Relaxed structures: Cd3GeS4

In Cd3GeS4, one Ge atom in 4 was replaced by Ga or In. All runs used one cell of 32 atoms, in which the atoms and the lattice relaxed.

Cd3GeS4 (R3m), relaxed in PBEsol (GPAW):
{"group": "R3m", "cell": {"a": 7.607, "c": 9.403}, "sites": [["Cd", "9b", 0.168, 0.3359, 0.8285], ["Ge", "3a", 0, 0, 0.5041], ["S", "3a", 0, 0, 0.9901], ["S", "9b", 0.1761, 0.3522, 0.3121]]}

Ga substituting for Ge in Cd3GeS4 (R3m), 1 in 4, relaxed in PBEsol (GPAW):
{"group": "R3m", "cell": {"a": 15.201, "c": 9.374}, "sites": [["Cd", "9b", 0.0835, 0.1671, 0.6747], ["Cd", "9b", 0.1658, 0.0829, 0.3402], ["Cd", "18c", 0.0833, 0.4152, 0.6725], ["Ga", "3a", 0, 0, 0.9948], ["Ge", "9b", 0.0027, 0.5013, 0.9944], ["S", "3a", 0, 0, 0.5132], ["S", "9b", 0.001, 0.5005, 0.5095], ["S", "9b", 0.0833, 0.1665, 0.1801], ["S", "9b", 0.1585, 0.0793, 0.8571], ["S", "18c", 0.089, 0.411, 0.1876]]}

In substituting for Ge in Cd3GeS4 (R3m), 1 in 4, relaxed in PBEsol (GPAW):
{"group": "R3m", "cell": {"a": 15.258, "c": 9.375}, "sites": [["Cd", "9b", 0.0838, 0.1676, 0.4238], ["Cd", "9b", 0.1663, 0.0832, 0.0916], ["Cd", "18c", 0.0823, 0.4147, 0.4237], ["Ge", "9b", 0.168, 0.336, 0.0824], ["In", "3a", 0, 0, 0.7577], ["S", "3a", 0, 0, 0.2618], ["S", "9b", 0.0006, 0.5003, 0.2596], ["S", "9b", 0.0832, 0.1664, 0.9285], ["S", "9b", 0.1659, 0.0829, 0.5976], ["S", "18c", 0.0892, 0.4116, 0.9373]]}
